Relaxed structures: MgRh

One point defect at a time was put into MgRh: Mg vacancy; Rh vacancy; B interstitial. The perfect cell has 32 atoms. Its lattice was held, and the atoms relaxed.

A neutral Mg vacancy in MgRh (Pm-3m), 32-atom cell, relaxed in PBE (Quantum ESPRESSO):
{"group": "Fm-3m", "cell": {"a": 12.493}, "sites": [["Mg", "4b", 0, 0, 0.5], ["Mg", "8c", 0.25, 0.25, 0.25], ["Mg", "24d", 0, 0.25, 0.25], ["Mg", "24e", 0, 0, 0.2517], ["Rh", "32f", 0.1197, 0.1197, 0.1197], ["Rh", "32f", 0.1249, 0.1249, 0.3751]]}

A neutral Rh vacancy in MgRh (Pm-3m), 32-atom cell, relaxed in PBE (Quantum ESPRESSO):
{"group": "Fm-3m", "cell": {"a": 12.493}, "sites": [["Mg", "32f", 0.1242, 0.1242, 0.3758], ["Mg", "32f", 0.1257, 0.1257, 0.1257], ["Rh", "4a", 0, 0, 0], ["Rh", "8c", 0.25, 0.25, 0.25], ["Rh", "24d", 0, 0.25, 0.25], ["Rh", "24e", 0, 0, 0.2475]]}

A neutral B interstitial in MgRh (Pm-3m), 32-atom cell, relaxed in PBE (Quantum ESPRESSO):
{"group": "I4/mmm", "cell": {"a": 8.834, "c": 12.493}, "sites": [["B", "2a", 0, 0, 0], ["Mg", "4e", 0, 0, 0.1686], ["Mg", "4e", 0, 0, 0.3828], ["Mg", "8g", 0, 0.5, 0.1202], ["Mg", "16m", 0.2483, 0.2483, 0.1254], ["Rh", "8i", 0, 0.2325, 0], ["Rh", "8j", 0, 0.254, 0.5], ["Rh", "16n", 0, 0.2606, 0.2562]]}
